Orthorhombic VAsCl from first principles

This crystal was built from MoPCl (P-6m2; itself made from MoSe2 by substitution) by replacing P by As, then replacing Mo by V.

Method
We optimised the atoms and lattice with plane-wave PBE+D3(BJ) in GPAW, keeping the symmetry.

Computing times, on virtual CPUs of a shared server
Method | k-points | One run
PBE+D3(BJ) (GPAW) | 10×6×3 | 5.2 min on 8 CPUs
One run is the wall time to compute the 12-atom cell from scratch, at fixed geometry with those k-points, plus any analysis of its bands, orbitals and charges, which differs between methods.

The density of states is a broadened average over interpolated bands, and can be 20% or more from the value at the Fermi level itself. Bulk VAsCl was computed with one antiparallel order, which can lower its symmetry. At its relaxed geometry under PBE+D3(BJ), the parallel order ends about 95 meV per magnetic atom higher, and no other order was tried.

Properties
Method | Formation energy (eV/atom) | Volume per atom (Å³) | Density of states within 0.4 eV of E_F (states/eV per atom)
PBE+D3(BJ) | −0.492 | 17.65 | 0.71

It has no band gap in PBE+D3(BJ), and the states at the Fermi level are mainly V d.

Structure
data_VAsCl
_symmetry_space_group_name_H-M 'Amm2'
_symmetry_Int_Tables_number 38
_cell_length_a 13.221
_cell_length_b 3.119
_cell_length_c 5.136
_cell_angle_alpha 90
_cell_angle_beta 90
_cell_angle_gamma 90
loop_
_atom_site_label
_atom_site_fract_x
_atom_site_fract_y
_atom_site_fract_z
As1 0.3576 0 0.9937
Cl1 0.1223 0 0.337
V1 0.5 0 0.3409
V2 0 0 0.9976